Relaxed structures: Li3Al2Bi2

Biaxial strain was applied to Li3Al2Bi2 in the (010) plane. Positive strain is tensile. Indices refer to the conventional cell of the ordered crystal (C2/m). The atoms and the rest of the lattice relaxed, so that the only stress is the imposed one.

Li3Al2Bi2 (C2/m), -1% biaxial strain in the (010) plane, relaxed in PBEsol (GPAW):
{"group": "C2/m", "cell": {"a": 16.498, "b": 4.548, "c": 4.319, "beta": 103.31}, "sites": [["Al", "4i", 0.1995, 0.5, 0.9574], ["Bi", "4i", 0.0897, 0.5, 0.3684], ["Li", "2a", 0, 0, 0], ["Li", "4i", 0.1902, 0, 0.4499]]}

Li3Al2Bi2 (C2/m), +1% biaxial strain in the (010) plane, relaxed in PBEsol (GPAW):
{"group": "C2/m", "cell": {"a": 16.831, "b": 4.506, "c": 4.407, "beta": 103.31}, "sites": [["Al", "4i", 0.1989, 0.5, 0.959], ["Bi", "4i", 0.0917, 0.5, 0.3723], ["Li", "2a", 0, 0, 0], ["Li", "4i", 0.1928, 0, 0.4491]]}

Li3Al2Bi2 (C2/m), +2% biaxial strain in the (010) plane, relaxed in PBEsol (GPAW):
{"group": "C2/m", "cell": {"a": 16.998, "b": 4.487, "c": 4.45, "beta": 103.31}, "sites": [["Al", "4i", 0.1989, 0.5, 0.9595], ["Bi", "4i", 0.0929, 0.5, 0.3735], ["Li", "2a", 0, 0, 0], ["Li", "4i", 0.1941, 0, 0.4488]]}

Li3Al2Bi2 (C2/m), +2% biaxial strain in the (010) plane, other dimensions held, relaxed in PBEsol (GPAW):
{"group": "C2/m", "cell": {"a": 16.998, "b": 4.527, "c": 4.45, "beta": 103.31}, "sites": [["Al", "4i", 0.199, 0.5, 0.9588], ["Bi", "4i", 0.0932, 0.5, 0.3724], ["Li", "2a", 0, 0, 0], ["Li", "4i", 0.1934, 0, 0.449]]}
